Relaxed structures: TiWS2Se2

In a sheet of TiWS2Se2, a fraction x of the Ti atoms was replaced by Sn. Every composition used one cell of 12 atoms with 2 of these sites, and the atoms and the in-plane lattice relaxed.

A sheet of TiWS2Se2, relaxed in r2SCAN (VASP):
12
Lattice="0 -6.6033 0 5.835 3.3017 0 0 0 16.2805" pbc="T T F"
Se 4.767 -1.651 6.529
Se 4.767 1.651 6.529
S 1.871 -3.302 6.594
S 1.871 0 6.594
Ti 1.037 -4.952 8.14
W 3.705 -3.302 8.14
Ti 1.037 -1.651 8.14
W 3.705 0 8.14
S 1.871 -3.302 9.687
S 1.871 0 9.687
Se 4.767 -1.651 9.751
Se 4.767 1.651 9.751

A sheet of TiSnW2S4Se4, relaxed in PBE (GPAW):
12
Lattice="0 -6.7472 0 6.1319 3.3736 0 0 0 16.2983" pbc="T T F"
Se 4.876 -1.687 6.439
S 2.071 -3.303 6.589
S 2.071 -0.07 6.589
Se 4.997 1.687 6.569
Sn 0.921 -5.06 8.149
W 3.916 -3.295 8.149
Ti 1.09 -1.687 8.149
W 3.916 -0.078 8.149
S 2.071 -3.303 9.709
S 2.071 -0.07 9.709
Se 4.997 1.687 9.729
Se 4.876 -1.687 9.859

A sheet of TiSnW2S4Se4, relaxed in r2SCAN (VASP):
12
Lattice="0 -6.7331 0 6.0951 3.3665 0 0 0 16.2983" pbc="T T F"
Se 4.862 -1.683 6.46
S 2.05 -3.305 6.603
S 2.05 -0.061 6.603
Se 4.958 1.683 6.586
Sn 0.929 -5.05 8.149
W 3.895 -3.281 8.149
Ti 1.086 -1.683 8.149
W 3.895 -0.086 8.149
S 2.05 -3.305 9.695
S 2.05 -0.061 9.695
Se 4.958 1.683 9.712
Se 4.862 -1.683 9.838

A sheet of SnWS2Se2, relaxed in PBE (GPAW):
12
Lattice="0 -6.9059 0 6.5173 3.4529 0 0 0 16.326" pbc="T T F"
Se 5.129 -1.726 6.528
Se 5.129 1.726 6.528
S 2.343 -3.453 6.596
S 2.343 0 6.596
Sn 1.035 -5.179 8.163
W 4.146 -3.453 8.163
Sn 1.035 -1.726 8.163
W 4.146 0 8.163
S 2.343 -3.453 9.73
S 2.343 0 9.73
Se 5.129 -1.726 9.798
Se 5.129 1.726 9.798
